Crystal record: YNi2In (R-3m)

YNi2In was built from YNi2Ga (R-3m) by replacing Ga by In.

Method
The geometry is from r2SCAN (our DFT code, 500 eV cutoff) under symmetry constraints. Values from the hybrid HSE06 (our DFT code) follow a separate relaxation.

Computing times, on virtual CPUs of a shared AMD EPYC server
Method | k-points | One run
r2SCAN (our DFT code) | 11×11×11 | 53 s on 1 CPU
r2SCAN-L (VASP) | 11×11×11 | not given
HSE06 (our DFT code) | 9×9×9 | 32 s on 6 CPUs
PBEsol+DMFT (w2dynamics) | 12×12×12 | not given
One run is the wall time to compute the 4-atom cell from scratch, at fixed geometry with those k-points, plus any analysis of its bands, orbitals and charges, which differs between methods. DMFT's k-points and times are for primitive cells, which can have fewer atoms, and one run covers its bands and all the iterations of its loop.

The properties listed below are for a state with no moment on Ni. The plasma energy is the unscreened one, from the bands' slopes on the Fermi surface, which was sampled on a fine grid of its own, and not on the k-mesh. It is not the plasmon's energy, which is shifted by transitions between bands. Among metals that have been measured, Drude fits to optical data mostly come within 10% of such values for simple and noble metals. They are up to about 40% lower for transition metals and their compounds, and lower still for strongly correlated ones. The mean over directions is a root mean square, and can be far from the value in any one direction: here the values in the basal plane and along c differ by a factor of up to 1.5. The product ρλ of resistivity and mean free path follows from the Fermi surface alone, which was sampled on a fine grid of its own, and not on the k-mesh. It assumes one mean free path λ for all electrons, and gives neither ρ nor λ by itself. The smaller it is, the less resistivity a thin film's or wire's surfaces add. As a guide to real films it is rough: among metals that have been measured, fits to resistivity against thickness match it for some, and are larger for most, at times tenfold. The mean over directions is a harmonic one, and can be far from the value in any one direction: here the values in the basal plane and along c differ by a factor of up to 2.2. HSE06 tends to make a metal's bands too wide and its moments too large, so a GGA is often nearer to measurement.

Properties
Formation energy (eV/atom): r2SCAN gives −0.377, HSE06 gives −0.431
Volume per atom (Å³): r2SCAN gives 17.96, HSE06 gives 17.84
Drude plasma energy (mean over directions), in eV: r2SCAN gives 5.47
Resistivity times mean free path, ρλ (mean over directions), in 10⁻¹⁶ Ω m²: r2SCAN gives 10.02

It has no band gap in r2SCAN. It has none in HSE06 either. TPSS in the program VASP has no result, as it relaxes the crystal to another structure. The machine-learned potential SevenNet-l3i5 has no result, as it relaxes the crystal to another structure. Dynamical mean-field theory (PBEsol+DMFT in w2dynamics; U = 8.5 eV and J = 0.93 eV on Ni d) describes the paramagnet at 600 K. Such results depend on U and J. The paramagnet is a Fermi liquid. It has a mass enhancement of 1.2 and no large unscreened d moment.

Stability
At 0 K, PBEsol in our DFT code finds an imaginary vibration in a supercell of 256 atoms, which may only come from too few k-points, though HSE06 finds no imaginary vibration at the zone centre.

Structure
Trigonal, R-3m (No. 166, hexagonal axes), with a = 4.391 Å, c = 12.904 Å
Ni 6c (0, 0, 0.2081)
In 3b (0, 0, 1/2)
Y 3a (0, 0, 0)